Relaxed structures: NbGe2

Films of NbGe2 with (0001) faces were cut to different thicknesses. Each has the bulk's composition, and bare surfaces. The in-plane lattice was held at the bulk's, and all atoms relaxed.

NbGe2 (P6422), relaxed in PBEsol:
{"group": "P6_422", "cell": {"a": 4.942, "c": 6.753}, "sites": [["Ge", "6i", 0.1639, 0.3277, 0], ["Nb", "3c", 0, 0.5, "1/3"]]}

The (0001) surface of NbGe2 (P6422), 6.8 Å film, relaxed in r2SCAN:
9
Lattice="4.9802 0 0 -2.4901 4.313 0 0 0 17.5021" pbc="T T F"
Ge -0.021 1.589 6.359
Ge 2.511 2.724 6.359
Nb 2.49 0 6.616
Ge 1.18 0.682 8.751
Nb -1.245 2.156 8.751
Ge 1.31 3.631 8.751
Nb 1.245 2.156 10.886
Ge 3.614 0.813 11.143
Ge -1.124 3.5 11.143

The (0001) surface of NbGe2 (P6422), 6.8 Å film, relaxed in PBEsol:
9
Lattice="4.9422 0 0 -2.4711 4.2801 0 0 0 17.5021" pbc="T T F"
Ge -0.002 1.48 6.402
Ge 2.473 2.8 6.402
Nb 2.471 0 6.611
Ge 1.187 0.685 8.751
Nb -1.236 2.14 8.751
Ge 1.284 3.595 8.751
Nb 1.236 2.14 10.891
Ge 3.661 0.742 11.1
Ge -1.19 3.539 11.1

The (0001) surface of NbGe2 (P6422), 9.0 Å film, relaxed in r2SCAN:
12
Lattice="4.9802 0 0 -2.4901 4.313 0 0 0 19.7531" pbc="T T F"
Ge -0.06 1.584 6.347
Ge 2.55 2.729 6.347
Nb 2.49 0 6.581
Ge 1.199 0.689 8.699
Ge 1.291 3.624 8.699
Nb -1.245 2.156 8.818
Nb 1.245 2.156 10.935
Ge 3.781 0.689 11.054
Ge -1.291 3.624 11.054
Nb 2.49 0 13.173
Ge 0.06 1.584 13.406
Ge 2.43 2.729 13.406

The (0001) surface of NbGe2 (P6422), 9.0 Å film, relaxed in PBEsol:
12
Lattice="4.9422 0 0 -2.4711 4.2801 0 0 0 19.7531" pbc="T T F"
Ge -0.043 1.519 6.383
Ge 2.514 2.761 6.383
Nb 2.471 0 6.581
Ge 1.201 0.692 8.709
Ge 1.27 3.588 8.709
Nb -1.236 2.14 8.811
Nb 1.236 2.14 10.943
Ge 3.742 0.692 11.044
Ge -1.27 3.588 11.044
Nb 2.471 0 13.172
Ge 0.043 1.519 13.371
Ge 2.428 2.761 13.371

The (0001) surface of NbGe2 (P6422), 11.3 Å film, relaxed in r2SCAN:
15
Lattice="4.9802 0 0 -2.4901 4.313 0 0 0 22.0041" pbc="T T F"
Ge -0.079 1.582 6.32
Ge 2.569 2.73 6.32
Nb 2.49 0 6.6
Ge 1.178 0.712 8.694
Ge 1.312 3.601 8.694
Nb -1.245 2.156 8.794
Ge 3.751 0.71 11.002
Nb 1.245 2.156 11.002
Ge -1.261 3.603 11.002
Nb 2.49 0 13.21
Ge 0.027 1.376 13.31
Ge 2.463 2.937 13.31
Nb -1.245 2.156 15.404
Ge 1.41 0.723 15.684
Ge 1.08 3.59 15.684

The (0001) surface of NbGe2 (P6422), 11.3 Å film, relaxed in PBEsol:
15
Lattice="4.9422 0 0 -2.4711 4.2801 0 0 0 22.0041" pbc="T T F"
Ge -0.049 1.525 6.366
Ge 2.52 2.755 6.366
Nb 2.471 0 6.598
Ge 1.181 0.708 8.705
Ge 1.29 3.572 8.705
Nb -1.236 2.14 8.792
Ge 3.718 0.707 11.002
Nb 1.236 2.14 11.002
Ge -1.247 3.573 11.002
Nb 2.471 0 13.212
Ge 0.023 1.377 13.299
Ge 2.448 2.903 13.299
Nb -1.236 2.14 15.406
Ge 1.345 0.72 15.639
Ge 1.126 3.56 15.639

The (0001) surface of NbGe2 (P6422), 13.5 Å film, relaxed in r2SCAN:
18
Lattice="4.9802 0 0 -2.4901 4.313 0 0 0 24.2552" pbc="T T F"
Ge -0.072 1.563 6.324
Ge 2.562 2.75 6.324
Nb 2.49 0 6.584
Ge 1.175 0.715 8.675
Ge 1.315 3.598 8.675
Nb -1.245 2.156 8.792
Ge 3.746 0.688 10.994
Nb 1.245 2.156 10.985
Ge -1.256 3.625 10.994
Nb 2.49 0 13.27
Ge 0.022 1.413 13.261
Ge 2.468 2.9 13.261
Nb -1.245 2.156 15.463
Ge 1.207 0.66 15.58
Ge 1.283 3.653 15.58
Nb 1.245 2.156 17.672
Ge 3.663 0.843 17.931
Ge -1.172 3.469 17.931

The (0001) surface of NbGe2 (P6422), 13.5 Å film, relaxed in PBEsol:
18
Lattice="4.9422 0 0 -2.4711 4.2801 0 0 0 24.2552" pbc="T T F"
Ge -0.046 1.511 6.362
Ge 2.517 2.769 6.362
Nb 2.471 0 6.591
Ge 1.177 0.713 8.691
Ge 1.294 3.567 8.691
Nb -1.236 2.14 8.794
Ge 3.713 0.687 10.997
Nb 1.236 2.14 10.99
Ge -1.242 3.593 10.997
Nb 2.471 0 13.265
Ge 0.019 1.408 13.258
Ge 2.452 2.872 13.258
Nb -1.236 2.14 15.462
Ge 1.206 0.663 15.564
Ge 1.265 3.617 15.564
Nb 1.236 2.14 17.664
Ge 3.657 0.795 17.893
Ge -1.186 3.485 17.893
